Relaxed structures: AgInSe2

The amount of Pb in AgInSe2 was varied, by putting it in place of one Ag atom in cells of 28 and 16 atoms. In each cell the atoms and the lattice relaxed.

AgInSe2 (R-3m), relaxed in SOGGA (VASP):
{"group": "R-3m", "cell": {"a": 3.922, "c": 19.207}, "sites": [["Ag", "3a", 0, 0, 0], ["In", "3b", 0, 0, 0.5], ["Se", "6c", 0, 0, 0.2507]]}

AgInSe2 (R-3m), relaxed in LDA (our DFT code):
{"group": "R-3m", "cell": {"a": 3.903, "c": 19.068}, "sites": [["Ag", "3a", 0, 0, 0], ["In", "3b", 0, 0, 0.5], ["Se", "6c", 0, 0, 0.2512]]}

AgInSe2 (R-3m), relaxed in r2SCAN+rVV10 (our DFT code):
{"group": "R-3m", "cell": {"a": 3.945, "c": 19.739}, "sites": [["Ag", "3a", 0, 0, 0], ["In", "3b", 0, 0, 0.5], ["Se", "6c", 0, 0, 0.2469]]}

Pb substituting for Ag in AgInSe2 (R-3m), 14.3% Pb, relaxed in r2SCAN (our DFT code):
{"group": "R-3", "cell": {"a": 10.555, "c": 20.109}, "sites": [["Ag", "18f", 0.0419, 0.2328, 0.667], ["In", "3b", 0, 0, 0.5], ["In", "18f", 0.0559, 0.2402, 0.1656], ["Pb", "3a", 0, 0, 0], ["Se", "6c", 0, 0, 0.2444], ["Se", "18f", 0.0453, 0.2378, 0.4197], ["Se", "18f", 0.0525, 0.2479, 0.9125]]}

Pb substituting for Ag in AgInSe2 (R-3m), 14.3% Pb, relaxed in PBEsol (VASP):
{"group": "R-3", "cell": {"a": 10.475, "c": 19.684}, "sites": [["Ag", "18f", 0.0424, 0.8085, 0.6667], ["In", "3b", 0, 0, 0.5], ["In", "18f", 0.0575, 0.8174, 0.1651], ["Pb", "3a", 0, 0, 0], ["Se", "6c", 0, 0, 0.2474], ["Se", "18f", 0.0451, 0.8078, 0.4169], ["Se", "18f", 0.0538, 0.803, 0.9148]]}

Pb substituting for Ag in AgInSe2 (R-3m), 14.3% Pb, relaxed in SOGGA (VASP):
{"group": "R-3", "cell": {"a": 10.419, "c": 19.567}, "sites": [["Ag", "18f", 0.0423, 0.2338, 0.6666], ["In", "3b", 0, 0, 0.5], ["In", "18f", 0.0579, 0.24, 0.165], ["Pb", "3a", 0, 0, 0], ["Se", "6c", 0, 0, 0.2479], ["Se", "18f", 0.0449, 0.237, 0.4166], ["Se", "18f", 0.0542, 0.2515, 0.9151]]}

Pb substituting for Ag in AgInSe2 (R-3m), 14.3% Pb, relaxed in LDA (our DFT code):
{"group": "R-3", "cell": {"a": 10.375, "c": 19.406}, "sites": [["Ag", "18f", 0.0427, 0.2342, 0.6667], ["In", "3b", 0, 0, 0.5], ["In", "18f", 0.0578, 0.2401, 0.1651], ["Pb", "3a", 0, 0, 0], ["Se", "6c", 0, 0, 0.2484], ["Se", "18f", 0.0449, 0.237, 0.4161], ["Se", "18f", 0.0538, 0.2512, 0.9154]]}

Pb substituting for Ag in AgInSe2 (R-3m), 14.3% Pb, relaxed in r2SCAN+rVV10 (our DFT code):
{"group": "R-3", "cell": {"a": 10.502, "c": 19.964}, "sites": [["Ag", "18f", 0.0421, 0.2329, 0.6669], ["In", "3b", 0, 0, 0.5], ["In", "18f", 0.056, 0.2402, 0.1654], ["Pb", "3a", 0, 0, 0], ["Se", "6c", 0, 0, 0.2448], ["Se", "18f", 0.0453, 0.2378, 0.4191], ["Se", "18f", 0.0527, 0.2486, 0.9129]]}

Pb substituting for Ag in AgInSe2 (R-3m), 14.3% Pb, relaxed in HSE06 (our DFT code):
{"group": "R-3", "cell": {"a": 10.535, "c": 20.243}, "sites": [["Ag", "18f", 0.0414, 0.8088, 0.667], ["In", "3b", 0, 0, 0.5], ["In", "18f", 0.0557, 0.8156, 0.1654], ["Pb", "3a", 0, 0, 0], ["Se", "6c", 0, 0, 0.2427], ["Se", "18f", 0.0457, 0.8074, 0.4212], ["Se", "18f", 0.0526, 0.8054, 0.9116]]}

Pb substituting for Ag in AgInSe2 (R-3m), 25% Pb, relaxed in r2SCAN (our DFT code):
{"group": "R-3m", "cell": {"a": 8.026, "c": 20.271}, "sites": [["Ag", "9e", 0, 0.5, 0], ["In", "3b", 0, 0, 0.5], ["In", "9d", 0, 0.5, 0.5], ["Pb", "3a", 0, 0, 0], ["Se", "6c", 0, 0, 0.2456], ["Se", "18h", 0.0097, 0.5049, 0.2457]]}

Pb substituting for Ag in AgInSe2 (R-3m), 25% Pb, relaxed in PBEsol (VASP):
{"group": "R-3m", "cell": {"a": 7.963, "c": 19.888}, "sites": [["Ag", "9e", 0, 0.5, 0], ["In", "3b", 0, 0, 0.5], ["In", "9d", 0, 0.5, 0.5], ["Pb", "3a", 0, 0, 0], ["Se", "6c", 0, 0, 0.2481], ["Se", "18h", 0.013, 0.5065, 0.2481]]}

Pb substituting for Ag in AgInSe2 (R-3m), 25% Pb, relaxed in SOGGA (VASP):
{"group": "R-3m", "cell": {"a": 7.921, "c": 19.768}, "sites": [["Ag", "9e", 0, 0.5, 0], ["In", "3b", 0, 0, 0.5], ["In", "9d", 0, 0.5, 0.5], ["Pb", "3a", 0, 0, 0], ["Se", "6c", 0, 0, 0.2486], ["Se", "18h", 0.0136, 0.5068, 0.2483]]}

Pb substituting for Ag in AgInSe2 (R-3m), 25% Pb, relaxed in LDA (our DFT code):
{"group": "R-3m", "cell": {"a": 7.887, "c": 19.612}, "sites": [["Ag", "9e", 0, 0.5, 0], ["In", "3b", 0, 0, 0.5], ["In", "9d", 0, 0.5, 0.5], ["Pb", "3a", 0, 0, 0], ["Se", "6c", 0, 0, 0.2491], ["Se", "18h", 0.014, 0.507, 0.2487]]}

Pb substituting for Ag in AgInSe2 (R-3m), 25% Pb, relaxed in r2SCAN+rVV10 (our DFT code):
{"group": "R-3m", "cell": {"a": 7.985, "c": 20.13}, "sites": [["Ag", "9e", 0, 0.5, 0], ["In", "3b", 0, 0, 0.5], ["In", "9d", 0, 0.5, 0.5], ["Pb", "3a", 0, 0, 0], ["Se", "6c", 0, 0, 0.2462], ["Se", "18h", 0.0101, 0.505, 0.2461]]}

Pb substituting for Ag in AgInSe2 (R-3m), 25% Pb, relaxed in HSE06 (our DFT code):
{"group": "R-3m", "cell": {"a": 8.016, "c": 20.329}, "sites": [["Ag", "9e", 0, 0.5, 0], ["In", "3b", 0, 0, 0.5], ["In", "9d", 0, 0.5, 0.5], ["Pb", "3a", 0, 0, 0], ["Se", "6c", 0, 0, 0.2445], ["Se", "18h", 0.0091, 0.5046, 0.245]]}
